Relaxed structures: InAlGa2As2Sb2

In InAlGa2As2Sb2, every Sb atom was replaced by P or Bi. Each began in the structure of InAlGa2As2Sb2, and the atoms and the lattice relaxed within its symmetry.

InAlGa2As2P2 (Pm), relaxed in PBEsol (Quantum ESPRESSO):
{"group": "Pm", "cell": {"a": 6.571, "b": 3.98, "c": 6.931, "beta": 90.13}, "sites": [["Al", "1a", 0.5074, 0, 0.8289], ["As", "1a", 0.1368, 0, 0.8498], ["As", "1a", 0.6306, 0, 0.1683], ["Ga", "1a", 0.0064, 0, 0.1755], ["Ga", "1b", 0.494, 0.5, 0.3345], ["In", "1b", 0.9915, 0.5, 0.6596], ["P", "1b", 0.1318, 0.5, 0.3215], ["P", "1b", 0.6055, 0.5, 0.662]]}

InAlGa2As2Bi2 (Pm), relaxed in PBEsol (Quantum ESPRESSO):
{"group": "Pm", "cell": {"a": 7.054, "b": 4.311, "c": 7.461, "beta": 90.13}, "sites": [["Al", "1a", 0.4847, 0, 0.1438], ["As", "1a", 0.1344, 0, 0.1436], ["As", "1a", 0.63, 0, 0.8407], ["Bi", "1b", 0.1296, 0.5, 0.6821], ["Bi", "1b", 0.609, 0.5, 0.3346], ["Ga", "1a", 0.9821, 0, 0.8494], ["Ga", "1b", 0.5178, 0.5, 0.6934], ["In", "1b", 0.0163, 0.5, 0.3125]]}

InAlGa2As2Bi2 (Pm), held on the lattice of InAlGa2As2Sb2, relaxed in PBEsol (Quantum ESPRESSO):
{"group": "Pm", "cell": {"a": 6.948, "b": 4.238, "c": 7.333, "beta": 90.03}, "sites": [["Al", "1a", 0.4847, 0, 0.1448], ["As", "1a", 0.1344, 0, 0.1422], ["As", "1a", 0.6299, 0, 0.8408], ["Bi", "1b", 0.1309, 0.5, 0.6811], ["Bi", "1b", 0.6086, 0.5, 0.3365], ["Ga", "1a", 0.9812, 0, 0.8477], ["Ga", "1b", 0.5185, 0.5, 0.695], ["In", "1b", 0.0157, 0.5, 0.312]]}
